Relaxed structures: Ga4AsSb3

In Ga4AsSb3, one As atom in 4 was replaced by Si or S. All runs used one cell of 32 atoms, in which the atoms and the lattice relaxed.

Ga4AsSb3 (R3m), relaxed in PBE (VASP):
{"group": "R3m", "cell": {"a": 4.318, "c": 42.269}, "sites": [["As", "3a", 0, 0, 0.6876], ["Ga", "3a", 0, 0, 0.0034], ["Ga", "3a", 0, 0, 0.251], ["Ga", "3a", 0, 0, 0.4988], ["Ga", "3a", 0, 0, 0.7466], ["Sb", "3a", 0, 0, 0.1875], ["Sb", "3a", 0, 0, 0.4354], ["Sb", "3a", 0, 0, 0.9396]]}

Si substituting for As in Ga4AsSb3 (R3m), 1 in 4, relaxed in PBE (VASP):
{"group": "R3m", "cell": {"a": 8.604, "c": 42.349}, "sites": [["As", "9b", 0.1679, 0.3358, 0.0203], ["Ga", "3a", 0, 0, 0.0041], ["Ga", "3a", 0, 0, 0.251], ["Ga", "3a", 0, 0, 0.4982], ["Ga", "3a", 0, 0, 0.7447], ["Ga", "9b", 0.0015, 0.5007, 0.2512], ["Ga", "9b", 0.0017, 0.5008, 0.7457], ["Ga", "9b", 0.1669, 0.3338, 0.8318], ["Ga", "9b", 0.1728, 0.3457, 0.338], ["Sb", "3a", 0, 0, 0.1878], ["Sb", "3a", 0, 0, 0.4349], ["Sb", "3a", 0, 0, 0.9399], ["Sb", "9b", 0.0002, 0.5001, 0.1877], ["Sb", "9b", 0.0012, 0.5006, 0.9404], ["Sb", "9b", 0.0018, 0.5009, 0.4354], ["Si", "3a", 0, 0, 0.6878]]}

S substituting for As in Ga4AsSb3 (R3m), 1 in 4, relaxed in PBE (VASP):
{"group": "R3m", "cell": {"a": 8.674, "c": 42.098}, "sites": [["As", "9b", 0.0015, 0.5007, 0.6877], ["Ga", "3a", 0, 0, 0.0037], ["Ga", "3a", 0, 0, 0.2516], ["Ga", "3a", 0, 0, 0.499], ["Ga", "3a", 0, 0, 0.7457], ["Ga", "9b", 0.0011, 0.5006, 0.4986], ["Ga", "9b", 0.0052, 0.5026, 0.004], ["Ga", "9b", 0.167, 0.3341, 0.5844], ["Ga", "9b", 0.1671, 0.3341, 0.0801], ["S", "3a", 0, 0, 0.688], ["Sb", "3a", 0, 0, 0.1871], ["Sb", "3a", 0, 0, 0.4354], ["Sb", "3a", 0, 0, 0.9397], ["Sb", "9b", 0.0003, 0.5002, 0.4347], ["Sb", "9b", 0.1667, 0.3335, 0.5207], ["Sb", "9b", 0.1677, 0.3354, 0.2731]]}
